Relaxed structures: Fe3Ge

In Fe3Ge, one Ge atom in 8 was replaced by Ga, As or Sb. All runs used one cell of 32 atoms, in which the atoms and the lattice relaxed.

Fe3Ge (Pm-3m), spin-polarized, relaxed in N12 (VASP):
{"group": "Pm-3m", "cell": {"a": 3.581}, "sites": [["Fe", "3c", 0, 0.5, 0.5], ["Ge", "1a", 0, 0, 0]]}

Fe3Ge (Pm-3m), spin-polarized, relaxed in r2SCAN+rVV10 (our DFT code):
{"group": "Pm-3m", "cell": {"a": 3.652}, "sites": [["Fe", "3c", 0, 0.5, 0.5], ["Ge", "1a", 0, 0, 0]]}

Ga substituting for Ge in Fe3Ge (Pm-3m), 1 in 8, spin-polarized, relaxed in r2SCAN (our DFT code):
{"group": "Pm-3m", "cell": {"a": 7.321}, "sites": [["Fe", "12i", 0, 0.2499, 0.2499], ["Fe", "12j", 0.2503, 0.2503, 0.5], ["Ga", "1a", 0, 0, 0], ["Ge", "1b", 0.5, 0.5, 0.5], ["Ge", "3c", 0, 0.5, 0.5], ["Ge", "3d", 0, 0, 0.5]]}

Ga substituting for Ge in Fe3Ge (Pm-3m), 1 in 8, spin-polarized, relaxed in PBEsol (our DFT code):
{"group": "Pm-3m", "cell": {"a": 7.171}, "sites": [["Fe", "12i", 0, 0.2501, 0.2501], ["Fe", "12j", 0.2502, 0.2502, 0.5], ["Ga", "1a", 0, 0, 0], ["Ge", "1b", 0.5, 0.5, 0.5], ["Ge", "3c", 0, 0.5, 0.5], ["Ge", "3d", 0, 0, 0.5]]}

Ga substituting for Ge in Fe3Ge (Pm-3m), 1 in 8, spin-polarized, relaxed in N12 (VASP):
{"group": "Pm-3m", "cell": {"a": 7.169}, "sites": [["Fe", "12i", 0, 0.2504, 0.2504], ["Fe", "12j", 0.2503, 0.2503, 0.5], ["Ga", "1a", 0, 0, 0], ["Ge", "1b", 0.5, 0.5, 0.5], ["Ge", "3c", 0, 0.5, 0.5], ["Ge", "3d", 0, 0, 0.5]]}

Ga substituting for Ge in Fe3Ge (Pm-3m), 1 in 8, spin-polarized, relaxed in r2SCAN+rVV10 (our DFT code):
{"group": "Pm-3m", "cell": {"a": 7.293}, "sites": [["Fe", "12i", 0, 0.2499, 0.2499], ["Fe", "12j", 0.2503, 0.2503, 0.5], ["Ga", "1a", 0, 0, 0], ["Ge", "1b", 0.5, 0.5, 0.5], ["Ge", "3c", 0, 0.5, 0.5], ["Ge", "3d", 0, 0, 0.5]]}

As substituting for Ge in Fe3Ge (Pm-3m), 1 in 8, spin-polarized, relaxed in r2SCAN (our DFT code):
{"group": "Pm-3m", "cell": {"a": 7.337}, "sites": [["As", "1a", 0, 0, 0], ["Fe", "12i", 0, 0.2508, 0.2508], ["Fe", "12j", 0.2501, 0.2501, 0.5], ["Ge", "1b", 0.5, 0.5, 0.5], ["Ge", "3c", 0, 0.5, 0.5], ["Ge", "3d", 0, 0, 0.5]]}

As substituting for Ge in Fe3Ge (Pm-3m), 1 in 8, spin-polarized, relaxed in PBEsol (our DFT code):
{"group": "Pm-3m", "cell": {"a": 7.163}, "sites": [["As", "1a", 0, 0, 0], ["Fe", "12i", 0, 0.2502, 0.2502], ["Fe", "12j", 0.2499, 0.2499, 0.5], ["Ge", "1b", 0.5, 0.5, 0.5], ["Ge", "3c", 0, 0.5, 0.5], ["Ge", "3d", 0, 0, 0.5]]}

As substituting for Ge in Fe3Ge (Pm-3m), 1 in 8, spin-polarized, relaxed in N12 (VASP):
{"group": "Pm-3m", "cell": {"a": 7.156}, "sites": [["As", "1a", 0, 0, 0], ["Fe", "12i", 0, 0.2497, 0.2497], ["Fe", "12j", 0.2498, 0.2498, 0.5], ["Ge", "1b", 0.5, 0.5, 0.5], ["Ge", "3c", 0, 0.5, 0.5], ["Ge", "3d", 0, 0, 0.5]]}

As substituting for Ge in Fe3Ge (Pm-3m), 1 in 8, spin-polarized, relaxed in r2SCAN+rVV10 (our DFT code):
{"group": "Pm-3m", "cell": {"a": 7.312}, "sites": [["As", "1a", 0, 0, 0], ["Fe", "12i", 0, 0.2508, 0.2508], ["Fe", "12j", 0.2501, 0.2501, 0.5], ["Ge", "1b", 0.5, 0.5, 0.5], ["Ge", "3c", 0, 0.5, 0.5], ["Ge", "3d", 0, 0, 0.5]]}

Sb substituting for Ge in Fe3Ge (Pm-3m), 1 in 8, spin-polarized, relaxed in r2SCAN (our DFT code):
{"group": "Pm-3m", "cell": {"a": 7.376}, "sites": [["Fe", "12i", 0, 0.2548, 0.2548], ["Fe", "12j", 0.2509, 0.2509, 0.5], ["Ge", "1b", 0.5, 0.5, 0.5], ["Ge", "3c", 0, 0.5, 0.5], ["Ge", "3d", 0, 0, 0.5], ["Sb", "1a", 0, 0, 0]]}

Sb substituting for Ge in Fe3Ge (Pm-3m), 1 in 8, spin-polarized, relaxed in PBEsol (our DFT code):
{"group": "Pm-3m", "cell": {"a": 7.201}, "sites": [["Fe", "12i", 0, 0.2555, 0.2555], ["Fe", "12j", 0.2508, 0.2508, 0.5], ["Ge", "1b", 0.5, 0.5, 0.5], ["Ge", "3c", 0, 0.5, 0.5], ["Ge", "3d", 0, 0, 0.5], ["Sb", "1a", 0, 0, 0]]}

Sb substituting for Ge in Fe3Ge (Pm-3m), 1 in 8, spin-polarized, relaxed in N12 (VASP):
{"group": "Pm-3m", "cell": {"a": 7.197}, "sites": [["Fe", "12i", 0, 0.2553, 0.2553], ["Fe", "12j", 0.2508, 0.2508, 0.5], ["Ge", "1b", 0.5, 0.5, 0.5], ["Ge", "3c", 0, 0.5, 0.5], ["Ge", "3d", 0, 0, 0.5], ["Sb", "1a", 0, 0, 0]]}

Sb substituting for Ge in Fe3Ge (Pm-3m), 1 in 8, spin-polarized, relaxed in r2SCAN+rVV10 (our DFT code):
{"group": "Pm-3m", "cell": {"a": 7.35}, "sites": [["Fe", "12i", 0, 0.2548, 0.2548], ["Fe", "12j", 0.2509, 0.2509, 0.5], ["Ge", "1b", 0.5, 0.5, 0.5], ["Ge", "3c", 0, 0.5, 0.5], ["Ge", "3d", 0, 0, 0.5], ["Sb", "1a", 0, 0, 0]]}
